Computed properties of Rh2SnPb3 (Pn-3m)

Rh2SnPb3 was derived from RhSn2 (Fm-3m) by replacing 75% of the Sn by Pb in an ordered pattern.

Method
The geometry is from r2SCAN (our DFT code, 500 eV cutoff) under symmetry constraints. Values from the hybrid HSE06 (our DFT code) and PBEsol (our DFT code) follow a separate relaxation.

Computing times, on virtual CPUs of a shared AMD EPYC server
Method | k-points | One run
r2SCAN (our DFT code) | 5×5×5 | 28 s on 1 CPU
PBEsol (our DFT code) | 5×5×5 | 21 s on 1 CPU
r2SCAN-L (VASP) | 5×5×5 | not given
HSE06 (our DFT code) | 5×5×5 | 43 s on 8 CPUs
One run is the wall time to compute the 12-atom cell from scratch, at fixed geometry with those k-points, plus any analysis of its bands, orbitals and charges, which differs between methods.

HSE06 tends to make a metal's bands too wide and its moments too large, so a GGA is often nearer to measurement. The density of states is a broadened average over interpolated bands, and can be 20% or more from the value at the Fermi level itself.

Structure
The crystal is cubic (Pn-3m). Its primitive cell in POSCAR format:
Rh2SnPb3
1.0
4.6345 -4.6345 0
0 0 6.5542
-4.6345 -4.6345 0
Rh Pb Sn
4 6 2
Direct
0 0 0
0 0.5 0.5
0.5 0 0.5
0.5 0.5 0
0.75 0.25 0.25
0.25 0.25 0.75
0.25 0.75 0.25
0.25 0.75 0.75
0.75 0.75 0.25
0.75 0.25 0.75
0.75 0.75 0.75
0.25 0.25 0.25

Properties
Property | Method and value
Formation energy (eV/atom) | r2SCAN gives −0.154, HSE06 gives −0.238, PBEsol gives −0.114
Volume per atom (Å³) | r2SCAN gives 23.46, HSE06 gives 23.08, PBEsol gives 23.02
Bulk modulus (GPa) | HSE06 gives 94, PBEsol gives 92
Density of states within 0.4 eV of E_F (states/eV per atom) | r2SCAN gives 0.49, HSE06 gives 0.42, PBEsol gives 0.51

It has no band gap in r2SCAN, and the states at the Fermi level are mainly Pb p and Rh d. It has none in HSE06 either. With 6×6×6 k-points in place of 5×5×5, r2SCAN gives a density of states within 0.4 eV of E_F of 0.45 states/eV per atom. The machine-learned potential MACE-MPA-0 disagrees on the bulk modulus, giving 65 GPa.

Stability
At 0 K, r2SCAN finds no imaginary vibration at the zone centre.